Relaxed structures: TaNbO5

In TaNbO5, every Nb atom was replaced by V or Sb. Each began in the structure of TaNbO5, and the atoms and the lattice relaxed within its symmetry.

TaNbO5 (I4mm), unstable to distortion according to a learned potential, relaxed in r2SCAN (VASP):
{"group": "I4mm", "cell": {"a": 5.249, "c": 9.583}, "sites": [["Nb", "2a", 0, 0, 0.1973], ["O", "2a", 0, 0, 0.9997], ["O", "8c", 0.2495, 0.2495, 0.25], ["Ta", "2a", 0, 0, 0.8032]]}

TaNbO5 (I4mm), unstable to distortion according to a learned potential, relaxed in LDA+U (SIESTA):
{"group": "I4mm", "cell": {"a": 5.206, "c": 9.509}, "sites": [["Nb", "2a", 0, 0, 0.1972], ["O", "2a", 0, 0, 0.9992], ["O", "8c", 0.2497, 0.2497, 0.75], ["Ta", "2a", 0, 0, 0.8037]]}

TaVO5 (I4mm), unstable to distortion according to a learned potential, relaxed in r2SCAN (VASP):
{"group": "I4mm", "cell": {"a": 5.102, "c": 9.144}, "sites": [["O", "2a", 0, 0, 0.0076], ["O", "8c", 0.2423, 0.2423, 0.2476], ["Ta", "2a", 0, 0, 0.8022], ["V", "2a", 0, 0, 0.1999]]}

TaVO5 (I4mm), unstable to distortion according to a learned potential, relaxed in LDA+U (SIESTA):
{"group": "I4mm", "cell": {"a": 5.067, "c": 9.034}, "sites": [["O", "2a", 0, 0, 0.007], ["O", "8c", 0.2432, 0.2432, 0.2474], ["Ta", "2a", 0, 0, 0.8021], ["V", "2a", 0, 0, 0.2012]]}

TaSbO5 (I4mm), unstable to distortion according to a learned potential, relaxed in r2SCAN (VASP):
{"group": "I4mm", "cell": {"a": 5.287, "c": 9.228}, "sites": [["O", "2a", 0, 0, 0.9998], ["O", "8c", 0.2496, 0.2496, 0.7486], ["Sb", "2a", 0, 0, 0.2072], ["Ta", "2a", 0, 0, 0.7986]]}

TaSbO5 (I4mm), unstable to distortion according to a learned potential, relaxed in LDA+U (SIESTA):
{"group": "I4mm", "cell": {"a": 5.278, "c": 9.209}, "sites": [["O", "2a", 0, 0, 0.9975], ["O", "8c", 0.2473, 0.2473, 0.7493], ["Sb", "2a", 0, 0, 0.2072], ["Ta", "2a", 0, 0, 0.7981]]}

TaVO5 (I4mm), held on the lattice of TaNbO5, relaxed in r2SCAN (VASP):
{"group": "I4mm", "cell": {"a": 5.25, "c": 9.58}, "sites": [["O", "2a", 0, 0, 0.0063], ["O", "8c", 0.2429, 0.2429, 0.2477], ["Ta", "2a", 0, 0, 0.8042], ["V", "2a", 0, 0, 0.1986]]}

TaVO5 (I4mm), held on the lattice of TaNbO5, relaxed in LDA+U (SIESTA):
{"group": "I4mm", "cell": {"a": 5.206, "c": 9.509}, "sites": [["O", "2a", 0, 0, 0.0053], ["O", "8c", 0.2437, 0.2437, 0.2478], ["Ta", "2a", 0, 0, 0.8044], ["V", "2a", 0, 0, 0.1988]]}
